Relaxed structures: GaAl5As6

In GaAl5As6, a fraction x of the As atoms was replaced by P. Every composition used one cell of 12 atoms with 6 of these sites, and the atoms and the lattice relaxed.

GaAl5As6 (Pmm2), relaxed in RPBE (GPAW):
{"group": "Pmm2", "cell": {"a": 4.094, "b": 12.281, "c": 5.777}, "sites": [["Al", "1a", 0, 0, 0.0001], ["Al", "2g", 0, 0.3327, 0.9999], ["Al", "2h", 0.5, 0.1663, 0.5], ["As", "1b", 0, 0.5, 0.2464], ["As", "1c", 0.5, 0, 0.7505], ["As", "2g", 0, 0.1664, 0.2504], ["As", "2h", 0.5, 0.3322, 0.7512], ["Ga", "1d", 0.5, 0.5, 0.4999]]}

GaAl5As6 (Pmm2), relaxed in r2SCAN+D3(BJ) (GPAW):
{"group": "Pmm2", "cell": {"a": 4.003, "b": 12.009, "c": 5.65}, "sites": [["Al", "1a", 0, 0, 0.9997], ["Al", "2g", 0, 0.3334, 0.0001], ["Al", "2h", 0.5, 0.1668, 0.4997], ["As", "1b", 0, 0.5, 0.2493], ["As", "1c", 0.5, 0, 0.7498], ["As", "2g", 0, 0.1666, 0.2498], ["As", "2h", 0.5, 0.3331, 0.7507], ["Ga", "1d", 0.5, 0.5, 0.5005]]}

GaAl5As5P (Pmm2), relaxed in LDA (CP2K):
{"group": "Pmm2", "cell": {"a": 3.96, "b": 11.882, "c": 5.585}, "sites": [["Al", "1a", 0, 0, 0.9869], ["Al", "2g", 0, 0.3323, 0.0025], ["Al", "2h", 0.5, 0.1615, 0.5026], ["As", "1b", 0, 0.5, 0.2506], ["As", "2g", 0, 0.1636, 0.2492], ["As", "2h", 0.5, 0.3309, 0.7506], ["Ga", "1d", 0.5, 0.5, 0.5028], ["P", "1c", 0.5, 0, 0.7497]]}

GaAl5As3P3 (Pmm2), relaxed in RPBE (GPAW):
{"group": "Pmm2", "cell": {"a": 4.01, "b": 12.023, "c": 5.662}, "sites": [["Al", "1a", 0, 0, 0.0089], ["Al", "2g", 0, 0.333, 0.0091], ["Al", "2h", 0.5, 0.1663, 0.4906], ["As", "1c", 0.5, 0, 0.7504], ["As", "2h", 0.5, 0.332, 0.7513], ["Ga", "1d", 0.5, 0.5, 0.4923], ["P", "1b", 0, 0.5, 0.2463], ["P", "2g", 0, 0.1664, 0.2502]]}

GaAl5As3P3 (Pmm2), relaxed in r2SCAN+D3(BJ) (GPAW):
{"group": "Pmm2", "cell": {"a": 3.932, "b": 11.791, "c": 5.551}, "sites": [["Al", "1a", 0, 0, 0.0078], ["Al", "2g", 0, 0.3336, 0.0085], ["Al", "2h", 0.5, 0.1667, 0.4911], ["As", "1c", 0.5, 0, 0.7497], ["As", "2h", 0.5, 0.3328, 0.7508], ["Ga", "1d", 0.5, 0.5, 0.4932], ["P", "1b", 0, 0.5, 0.2491], ["P", "2g", 0, 0.1667, 0.2496]]}

GaAl5As3P3 (Pmm2), relaxed in LDA (CP2K):
{"group": "Pmm2", "cell": {"a": 3.91, "b": 11.73, "c": 5.521}, "sites": [["Al", "1a", 0, 0, 0.0081], ["Al", "2g", 0, 0.3338, 0.0085], ["Al", "2h", 0.5, 0.1668, 0.4914], ["As", "1c", 0.5, 0, 0.7498], ["As", "2h", 0.5, 0.3332, 0.7505], ["Ga", "1d", 0.5, 0.5, 0.492], ["P", "1b", 0, 0.5, 0.2502], ["P", "2g", 0, 0.1668, 0.2496]]}

GaAl5AsP5 (Pmm2), relaxed in LDA (CP2K):
{"group": "Pmm2", "cell": {"a": 3.862, "b": 11.591, "c": 5.449}, "sites": [["Al", "1a", 0, 0, 0.0133], ["Al", "2g", 0, 0.3349, 0.9977], ["Al", "2h", 0.5, 0.1723, 0.497], ["As", "1c", 0.5, 0, 0.7496], ["Ga", "1d", 0.5, 0.5, 0.4976], ["P", "1b", 0, 0.5, 0.2492], ["P", "2g", 0, 0.1699, 0.2501], ["P", "2h", 0.5, 0.3359, 0.7503]]}

GaAl5P6 (Pmm2), relaxed in PBE (VASP):
{"group": "Pmm2", "cell": {"a": 3.896, "b": 11.686, "c": 5.5}, "sites": [["Al", "1a", 0, 0, 0.0001], ["Al", "2g", 0, 0.3332, 0], ["Al", "2h", 0.5, 0.1667, 0.5], ["Ga", "1d", 0.5, 0.5, 0.4998], ["P", "1b", 0, 0.5, 0.2486], ["P", "1c", 0.5, 0, 0.7502], ["P", "2g", 0, 0.1666, 0.2501], ["P", "2h", 0.5, 0.333, 0.7506]]}

GaAl5P6 (Pmm2), relaxed in RPBE (GPAW):
{"group": "Pmm2", "cell": {"a": 3.929, "b": 11.787, "c": 5.548}, "sites": [["Al", "1a", 0, 0, 0.0002], ["Al", "2g", 0, 0.3326, 0.9999], ["Al", "2h", 0.5, 0.1663, 0.5001], ["Ga", "1d", 0.5, 0.5, 0.4997], ["P", "1b", 0, 0.5, 0.2456], ["P", "1c", 0.5, 0, 0.7507], ["P", "2g", 0, 0.1664, 0.2505], ["P", "2h", 0.5, 0.332, 0.7514]]}

GaAl5P6 (Pmm2), relaxed in LDA (CP2K):
{"group": "Pmm2", "cell": {"a": 3.839, "b": 11.516, "c": 5.418}, "sites": [["Al", "1a", 0, 0, 0], ["Al", "2g", 0, 0.3337, 0], ["Al", "2h", 0.5, 0.167, 0.4999], ["Ga", "1d", 0.5, 0.5, 0.4999], ["P", "1b", 0, 0.5, 0.2502], ["P", "1c", 0.5, 0, 0.7499], ["P", "2g", 0, 0.1668, 0.2497], ["P", "2h", 0.5, 0.3336, 0.7503]]}
